Monoclinic La3ScN2O3 from first principles

This crystal was derived from La4N2O3 (C2/m) by replacing 25% of the La by Sc in an ordered pattern.

Method
HSE06: hybrid DFT (VASP), gave the structure
r2SCAN: meta-GGA DFT (VASP), relaxed for itself
MACE-MPA-0+D3(BJ): machine-learned potential, relaxed for itself
PBEsol: plane-wave DFT (VASP), relaxed for itself

Computing times, on virtual CPUs of a shared Intel Xeon server
Method | k-points | One run
HSE06 (VASP) | 4×4×4 | 39 min on 16 CPUs
PBEsol (VASP) | 8×8×8 | 3.4 min on 6 CPUs
r2SCAN (VASP) | 8×8×8 | 4.1 min on 8 CPUs
MACE-MPA-0+D3(BJ) | n/a | under 1 s on 1 CPU
One run is the wall time to compute the 9-atom cell from scratch, at fixed geometry with those k-points, plus any analysis of its bands, orbitals and charges, which differs between methods. Semilocal runs correct the energies, forces and stresses of HSE06 (VASP) for a coarse k-mesh, and a single run's time leaves them out.

A machine-learned potential finds that this structure, once disturbed, distorts and gains at least 28 meV per atom. The HSE06 k-mesh is coarse, which can put its gap about 0.1 eV off.

Structure
The crystal is monoclinic (Cm). Its primitive cell in fractional coordinates:
a, b, c = 3.543, 6.296, 7.707 Å; α, β, γ = 78.17°, 103.29°, 106.34°
N 0.6361 0.8899 0.3822
N 0.3529 0.0515 0.6542
O 0.0185 0.0145 0.0225
O 0.804 0.4445 0.1635
O 0.1861 0.5702 0.802
Sc 0.7561 0.8541 0.6581
La 0.2445 0.1516 0.3373
La 0.5799 0.2951 0.8646
La 0.422 0.7285 0.1155

Sc has 3 N at 2.05 to 2.13 Å.

Properties
Method | Band gap (eV) | Formation energy (eV/atom) | Volume per atom (Å³) | Harmonic-mean electron mass (m_e)
HSE06 | 2.72 | −2.540 | 17.63 | n/a
r2SCAN | 1.94 | −2.692 | 17.69 | 1.038
MACE-MPA-0+D3(BJ) | n/a | −2.604 | 17.28 | n/a
PBEsol | 1.57 | −2.497 | 17.26 | 1.115

In HSE06 the gap is indirect; the conduction edge is mainly La d.

Stability
At 0 K, MACE-MPA-0+D3(BJ) finds it unstable against strain.